Trigonal ZnInAsTe from first principles

The starting structure is a calculated one, made by putting other elements into a structure from the Materials Project or the Crystallography Open Database and relaxing it with the learned potential PET-OMat.

We optimised the atoms and lattice with plane-wave HSE06 in our DFT code, keeping the symmetry. We then ran the hybrid HSEsol+SOC (our DFT code) on the result. For comparison we relaxed it with r2SCAN (our DFT code).

Computing times, on virtual CPUs of a shared AMD EPYC server
Method | k-points | One run
HSE06 (our DFT code) | 8×8×8 | 76 s on 6 CPUs
HSE06 (VASP) | 4×4×4 | not given
r2SCAN (our DFT code) | 8×8×8 | 66 s on 1 CPU
MS0 (VASP) | 8×8×8 | not given
r2SCAN+rVV10 (our DFT code) | 8×8×8 | 34 s on 1 CPU
HSEsol+SOC (our DFT code) | 4×4×4 | 2.6 min on 2 CPUs
One run is the wall time to compute the 4-atom cell from scratch, at fixed geometry with those k-points, plus any analysis of its bands, orbitals and charges, which differs between methods. Semilocal runs correct the energies, forces and stresses of HSE06 (VASP) for a coarse k-mesh, and a single run's time leaves them out.

HSEsol is HSE06's screened hybrid on PBEsol in place of PBE.

data_ZnInAsTe
_symmetry_space_group_name_H-M 'R3m'
_symmetry_Int_Tables_number 160
_cell_length_a 4.332
_cell_length_b 4.332
_cell_length_c 21.27
_cell_angle_alpha 90
_cell_angle_beta 90
_cell_angle_gamma 120
loop_
_atom_site_label
_atom_site_fract_x
_atom_site_fract_y
_atom_site_fract_z
Zn1 0 0 0.0001
As1 0 0 0.1154
In1 0 0 0.4876
Te1 0 0 0.6221

Band gap (eV): HSE06 gives 0.91, r2SCAN gives 0.62, HSEsol+SOC gives 0.63
Formation energy (eV/atom): HSE06 gives −0.476, r2SCAN gives −0.469
Volume per atom (Å³): HSE06 gives 28.80, r2SCAN gives 28.60
Harmonic-mean electron mass (m_e): r2SCAN gives 0.050
Harmonic-mean hole mass (m_e): r2SCAN gives 0.37

In HSE06 the gap is direct; the valence edge is mainly Te p and As p; the conduction edge is mainly In s and As s. Local-orbital LDA in the program SIESTA disagrees on the band gap, giving 0.15 eV. OptB86b-vdW in the program VASP disagrees on the band gap, giving 0.15 eV.

At 0 K, PBEsol in our DFT code finds no imaginary vibration at the zone centre.